Relaxed structures: GaSb

Films of GaSb with (001) faces were cut to different thicknesses. Each has the bulk's composition, and bare surfaces. The in-plane lattice was held at the bulk's, and all atoms relaxed.

The (001) surface of GaSb (P42/mnm), 4.3 Å film, relaxed in r2SCAN (VASP):
8
Lattice="7.4948 0 0 0 7.4948 0 0 0 15.1634" pbc="T T F"
Sb 2.364 2.364 6.209
Sb 5.131 5.131 6.209
Ga 4.823 2.672 7.117
Ga 2.672 4.823 7.117
Ga 1.075 1.075 8.047
Ga 6.419 6.419 8.047
Sb 6.111 1.383 8.954
Sb 1.383 6.111 8.954

The (001) surface of GaSb (P42/mnm), 4.3 Å film, relaxed in PBEsol (VASP):
8
Lattice="7.4687 0 0 0 7.4687 0 0 0 15.1634" pbc="T T F"
Sb 2.359 2.359 6.201
Sb 5.11 5.11 6.201
Ga 4.806 2.663 7.131
Ga 2.663 4.806 7.131
Ga 1.072 1.072 8.033
Ga 6.397 6.397 8.033
Sb 6.093 1.376 8.963
Sb 1.376 6.093 8.963

The (001) surface of GaSb (P42/mnm), 6.5 Å film, relaxed in r2SCAN (VASP):
12
Lattice="7.4948 0 0 0 7.4948 0 0 0 17.3268" pbc="T T F"
Sb 2.264 2.264 6.258
Sb 5.231 5.231 6.258
Ga 4.784 2.711 6.908
Ga 2.711 4.784 6.908
Sb 6.19 1.304 8.663
Ga 1.447 1.447 8.663
Ga 6.048 6.048 8.663
Sb 1.304 6.19 8.663
Ga 4.784 2.711 10.418
Ga 2.711 4.784 10.418
Sb 2.264 2.264 11.069
Sb 5.231 5.231 11.069

The (001) surface of GaSb (P42/mnm), 6.5 Å film, relaxed in PBEsol (VASP):
12
Lattice="7.4687 0 0 0 7.4687 0 0 0 17.3268" pbc="T T F"
Sb 2.256 2.256 6.259
Sb 5.212 5.212 6.259
Ga 4.768 2.701 6.941
Ga 2.701 4.768 6.941
Sb 6.186 1.283 8.663
Ga 1.462 1.462 8.663
Ga 6.007 6.007 8.663
Sb 1.283 6.186 8.663
Ga 4.768 2.701 10.386
Ga 2.701 4.768 10.386
Sb 2.256 2.256 11.068
Sb 5.212 5.212 11.068

The (001) surface of GaSb (P42/mnm), 8.7 Å film, relaxed in r2SCAN (VASP):
16
Lattice="7.4948 0 0 0 7.4948 0 0 0 19.4902" pbc="T T F"
Sb 2.282 2.282 6.248
Sb 5.213 5.213 6.248
Ga 4.774 2.72 6.964
Ga 2.72 4.774 6.964
Ga 1.373 1.373 8.568
Ga 6.121 6.121 8.568
Sb 6.162 1.333 8.693
Sb 1.333 6.162 8.693
Sb 2.414 2.414 10.797
Sb 5.081 5.081 10.797
Ga 5.121 2.374 10.922
Ga 2.374 5.121 10.922
Ga 1.027 1.027 12.526
Ga 6.468 6.468 12.526
Sb 6.029 1.466 13.242
Sb 1.466 6.029 13.242

The (001) surface of GaSb (P42/mnm), 8.7 Å film, relaxed in PBEsol (VASP):
16
Lattice="7.4687 0 0 0 7.4687 0 0 0 19.4902" pbc="T T F"
Sb 2.271 2.271 6.255
Sb 5.197 5.197 6.255
Ga 4.758 2.711 6.984
Ga 2.711 4.758 6.984
Ga 1.377 1.377 8.576
Ga 6.091 6.091 8.576
Sb 6.15 1.318 8.698
Sb 1.318 6.15 8.698
Sb 2.416 2.416 10.792
Sb 5.053 5.053 10.792
Ga 5.112 2.357 10.914
Ga 2.357 5.112 10.914
Ga 1.024 1.024 12.506
Ga 6.445 6.445 12.506
Sb 6.006 1.463 13.235
Sb 1.463 6.006 13.235
